Relaxed structures: NbW4MoC6

Biaxial strain was applied to NbW4MoC6 in the (0001) plane. Positive strain is tensile. The atoms and the rest of the lattice relaxed, so that the only stress is the imposed one.

NbW4MoC6 (P-6m2), -1% biaxial strain in the (0001) plane, relaxed in PBEsol (VASP):
{"group": "P-6m2", "cell": {"a": 2.888, "c": 17.071}, "sites": [["C", "2i", "2/3", "1/3", 0.0823], ["C", "2i", "2/3", "1/3", 0.2478], ["C", "2i", "2/3", "1/3", 0.412], ["Mo", "1a", 0, 0, 0], ["Nb", "1b", 0, 0, 0.5], ["W", "2g", 0, 0, 0.1655], ["W", "2g", 0, 0, 0.332]]}

NbW4MoC6 (P-6m2), -2% biaxial strain in the (0001) plane, relaxed in PBEsol (VASP):
{"group": "P-6m2", "cell": {"a": 2.859, "c": 17.141}, "sites": [["C", "2i", "2/3", "1/3", 0.0823], ["C", "2i", "2/3", "1/3", 0.2478], ["C", "2i", "2/3", "1/3", 0.412], ["Mo", "1a", 0, 0, 0], ["Nb", "1b", 0, 0, 0.5], ["W", "2g", 0, 0, 0.1655], ["W", "2g", 0, 0, 0.332]]}

NbW4MoC6 (P-6m2), -3% biaxial strain in the (0001) plane, relaxed in PBEsol (VASP):
{"group": "P-6m2", "cell": {"a": 2.829, "c": 17.217}, "sites": [["C", "2i", "2/3", "1/3", 0.0822], ["C", "2i", "2/3", "1/3", 0.2478], ["C", "2i", "2/3", "1/3", 0.412], ["Mo", "1a", 0, 0, 0], ["Nb", "1b", 0, 0, 0.5], ["W", "2g", 0, 0, 0.1655], ["W", "2g", 0, 0, 0.3319]]}

NbW4MoC6 (P-6m2), -3% biaxial strain in the (0001) plane, other dimensions held, relaxed in PBEsol (VASP):
{"group": "P-6m2", "cell": {"a": 2.829, "c": 17.007}, "sites": [["C", "2i", "2/3", "1/3", 0.0822], ["C", "2i", "2/3", "1/3", 0.248], ["C", "2i", "2/3", "1/3", 0.4123], ["Mo", "1a", 0, 0, 0], ["Nb", "1b", 0, 0, 0.5], ["W", "2g", 0, 0, 0.1655], ["W", "2g", 0, 0, 0.332]]}
